Relaxed structures: Hf2Ti3Nb3C4

One point defect at a time was put into Hf2Ti3Nb3C4: Ti vacancy (site 1 of 3); Hf-on-Nb antisite (site 1 of 3); Hf vacancy (next to 6 Hf, 3 Nb and 3 Ti). The perfect cell has 48 atoms. Its lattice was held, and the atoms relaxed.

A neutral Ti vacancy (site 1 of 3) in Hf2Ti3Nb3C4 (P3m1), 48-atom cell, relaxed in r2SCAN:
{"group": "P3m1", "cell": {"a": 6.231, "c": 20.012}, "sites": [["C", "1a", 0, 0, 0.5632], ["C", "1a", 0, 0, 0.9396], ["C", "1c", "2/3", "1/3", 0.067], ["C", "1c", "2/3", "1/3", 0.4366], ["C", "3d", 0.0001, 0.5, 0.5633], ["C", "3d", 0.1662, 0.3325, 0.4364], ["C", "3d", 0.1712, 0.3424, 0.0643], ["C", "3d", 0.5001, 0.0001, 0.9377], ["Hf", "1b", "1/3", "2/3", 0.251], ["Hf", "1b", "1/3", "2/3", 0.7492], ["Hf", "3d", 0.3343, 0.1671, 0.7507], ["Hf", "3d", 0.3424, 0.1712, 0.2516], ["Nb", "1a", 0, 0, 0.3751], ["Nb", "1c", "2/3", "1/3", 0.6236], ["Nb", "1c", "2/3", "1/3", 0.8786], ["Nb", "3d", 0.1662, 0.3324, 0.877], ["Nb", "3d", 0.1664, 0.3329, 0.6234], ["Nb", "3d", 0.5002, 0.0004, 0.3762], ["Ti", "1b", "1/3", "2/3", 0.4997], ["Ti", "1b", "1/3", "2/3", 0.9984], ["Ti", "3d", 0.0124, 0.5062, 0.1165], ["Ti", "3d", 0.3266, 0.1633, 0.0024], ["Ti", "3d", 0.3327, 0.1663, 0.4996]]}

A neutral Ti vacancy (site 1 of 3) in Hf2Ti3Nb3C4 (P3m1), 48-atom cell, relaxed in PBEsol:
{"group": "P3m1", "cell": {"a": 6.179, "c": 19.843}, "sites": [["C", "1a", 0, 0, 0.5629], ["C", "1a", 0, 0, 0.9397], ["C", "1c", "2/3", "1/3", 0.0665], ["C", "1c", "2/3", "1/3", 0.4365], ["C", "3d", 0.0001, 0.5, 0.563], ["C", "3d", 0.0002, 0.5001, 0.9383], ["C", "3d", 0.1661, 0.3323, 0.4361], ["C", "3d", 0.1701, 0.3403, 0.0651], ["Hf", "1b", "1/3", "2/3", 0.2512], ["Hf", "1b", "1/3", "2/3", 0.7492], ["Hf", "3d", 0.3344, 0.1672, 0.7506], ["Hf", "3d", 0.3436, 0.1718, 0.2503], ["Nb", "1a", 0, 0, 0.3749], ["Nb", "1c", "2/3", "1/3", 0.6231], ["Nb", "1c", "2/3", "1/3", 0.8788], ["Nb", "3d", 0.1661, 0.3322, 0.8775], ["Nb", "3d", 0.1665, 0.333, 0.6231], ["Nb", "3d", 0.5002, 0.0005, 0.3763], ["Ti", "1b", "1/3", "2/3", 0.4995], ["Ti", "1b", "1/3", "2/3", 0.9992], ["Ti", "3d", 0.01, 0.505, 0.1173], ["Ti", "3d", 0.3275, 0.1638, 0.0026], ["Ti", "3d", 0.3326, 0.1663, 0.4994]]}

A neutral Hf-on-Nb antisite (site 1 of 3) in Hf2Ti3Nb3C4 (P3m1), 48-atom cell, relaxed in r2SCAN:
{"group": "P3m1", "cell": {"a": 6.231, "c": 20.012}, "sites": [["C", "1b", "1/3", "2/3", 0.0661], ["C", "1b", "1/3", "2/3", 0.4355], ["C", "1c", "2/3", "1/3", 0.5625], ["C", "1c", "2/3", "1/3", 0.9383], ["C", "3d", 0.1648, 0.3296, 0.5619], ["C", "3d", 0.1666, 0.3332, 0.9388], ["C", "3d", 0.3335, 0.1667, 0.066], ["C", "3d", 0.334, 0.167, 0.4355], ["Hf", "1a", 0, 0, 0.2494], ["Hf", "1a", 0, 0, 0.7462], ["Hf", "1b", "1/3", "2/3", 0.6254], ["Hf", "3d", 0.0011, 0.5005, 0.2501], ["Hf", "3d", 0.5044, 0.0089, 0.7529], ["Nb", "1b", "1/3", "2/3", 0.8798], ["Nb", "1c", "2/3", "1/3", 0.3751], ["Nb", "3d", 0.1666, 0.3333, 0.3753], ["Nb", "3d", 0.3325, 0.1663, 0.8782], ["Nb", "3d", 0.3336, 0.1668, 0.6221], ["Ti", "1a", 0, 0, 0.0013], ["Ti", "1a", 0, 0, 0.4983], ["Ti", "1c", "2/3", "1/3", 0.1198], ["Ti", "3d", 0.1666, 0.3333, 0.1197], ["Ti", "3d", 0.5001, 0.0002, 0.4987], ["Ti", "3d", 0.5002, 0.0005, 0.0015]]}

A neutral Hf-on-Nb antisite (site 1 of 3) in Hf2Ti3Nb3C4 (P3m1), 48-atom cell, relaxed in PBEsol:
{"group": "P3m1", "cell": {"a": 6.179, "c": 19.843}, "sites": [["C", "1b", "1/3", "2/3", 0.0663], ["C", "1b", "1/3", "2/3", 0.4354], ["C", "1c", "2/3", "1/3", 0.5621], ["C", "1c", "2/3", "1/3", 0.9386], ["C", "3d", 0.1649, 0.3298, 0.5617], ["C", "3d", 0.1665, 0.333, 0.9391], ["C", "3d", 0.3335, 0.1668, 0.0661], ["C", "3d", 0.3339, 0.1669, 0.4354], ["Hf", "1a", 0, 0, 0.2488], ["Hf", "1a", 0, 0, 0.746], ["Hf", "1b", "1/3", "2/3", 0.6256], ["Hf", "3d", 0.0009, 0.5004, 0.2495], ["Hf", "3d", 0.5045, 0.009, 0.7529], ["Nb", "1b", "1/3", "2/3", 0.8801], ["Nb", "1c", "2/3", "1/3", 0.3751], ["Nb", "3d", 0.1666, 0.3332, 0.3752], ["Nb", "3d", 0.3325, 0.1662, 0.8785], ["Nb", "3d", 0.3335, 0.1667, 0.6219], ["Ti", "1a", 0, 0, 0.0016], ["Ti", "1a", 0, 0, 0.498], ["Ti", "1c", "2/3", "1/3", 0.1203], ["Ti", "3d", 0.1667, 0.3333, 0.1201], ["Ti", "3d", 0.5001, 0.0002, 0.4986], ["Ti", "3d", 0.5003, 0.0005, 0.0018]]}

A neutral Hf vacancy (next to 6 Hf, 3 Nb and 3 Ti) in Hf2Ti3Nb3C4 (P3m1), 48-atom cell, relaxed in r2SCAN:
{"group": "P3m1", "cell": {"a": 6.231, "c": 20.012}, "sites": [["C", "1b", "1/3", "2/3", 0.0664], ["C", "1b", "1/3", "2/3", 0.4325], ["C", "1c", "2/3", "1/3", 0.5618], ["C", "1c", "2/3", "1/3", 0.9398], ["C", "3d", 0.1667, 0.3333, 0.9395], ["C", "3d", 0.1668, 0.3335, 0.5613], ["C", "3d", 0.3306, 0.1653, 0.0686], ["C", "3d", 0.3322, 0.1661, 0.4341], ["Hf", "1a", 0, 0, 0.7525], ["Hf", "3d", 0.0004, 0.5002, 0.7493], ["Hf", "3d", 0.5046, 0.0092, 0.252], ["Nb", "1b", "1/3", "2/3", 0.6219], ["Nb", "1b", "1/3", "2/3", 0.8785], ["Nb", "1c", "2/3", "1/3", 0.3748], ["Nb", "3d", 0.1664, 0.3327, 0.3732], ["Nb", "3d", 0.333, 0.1665, 0.622], ["Nb", "3d", 0.3336, 0.1668, 0.8795], ["Ti", "1a", 0, 0, 0.0031], ["Ti", "1a", 0, 0, 0.4977], ["Ti", "1c", "2/3", "1/3", 0.1212], ["Ti", "3d", 0.0002, 0.5001, 0.002], ["Ti", "3d", 0.0004, 0.5002, 0.4979], ["Ti", "3d", 0.1702, 0.3404, 0.1207]]}

A neutral Hf vacancy (next to 6 Hf, 3 Nb and 3 Ti) in Hf2Ti3Nb3C4 (P3m1), 48-atom cell, relaxed in PBEsol:
{"group": "P3m1", "cell": {"a": 6.179, "c": 19.843}, "sites": [["C", "1a", 0, 0, 0.5613], ["C", "1a", 0, 0, 0.9402], ["C", "1c", "2/3", "1/3", 0.067], ["C", "1c", "2/3", "1/3", 0.4323], ["C", "3d", 0, 0.5, 0.94], ["C", "3d", 0.1673, 0.3345, 0.4336], ["C", "3d", 0.1678, 0.3355, 0.0689], ["C", "3d", 0.5001, 0.0002, 0.5609], ["Hf", "1b", "1/3", "2/3", 0.752], ["Hf", "3d", 0.3237, 0.1619, 0.2513], ["Hf", "3d", 0.3335, 0.1668, 0.7497], ["Nb", "1a", 0, 0, 0.3743], ["Nb", "1c", "2/3", "1/3", 0.6216], ["Nb", "1c", "2/3", "1/3", 0.8792], ["Nb", "3d", 0.0005, 0.5002, 0.3727], ["Nb", "3d", 0.1666, 0.3332, 0.8799], ["Nb", "3d", 0.1668, 0.3336, 0.6215], ["Ti", "1a", 0, 0, 0.1219], ["Ti", "1b", "1/3", "2/3", 0.0034], ["Ti", "1b", "1/3", "2/3", 0.4973], ["Ti", "3d", 0.3334, 0.1667, 0.0027], ["Ti", "3d", 0.3339, 0.167, 0.4974], ["Ti", "3d", 0.5027, 0.0055, 0.1214]]}
